Relaxed structures: Li2ScTaRh4

In Li2ScTaRh4, every Rh atom was replaced by Co or Ir. Each began in the structure of Li2ScTaRh4, and the atoms and the lattice relaxed within its symmetry.

Li2ScTaCo4 (R-3m), held on the lattice of Li2ScTaRh4, relaxed in PBE (VASP):
{"group": "R-3m", "cell": {"a": 4.365, "c": 21.298}, "sites": [["Co", "6c", 0, 0, 0.1297], ["Co", "6c", 0, 0, 0.3818], ["Li", "6c", 0, 0, 0.25], ["Sc", "3a", 0, 0, 0], ["Ta", "3b", 0, 0, 0.5]]}
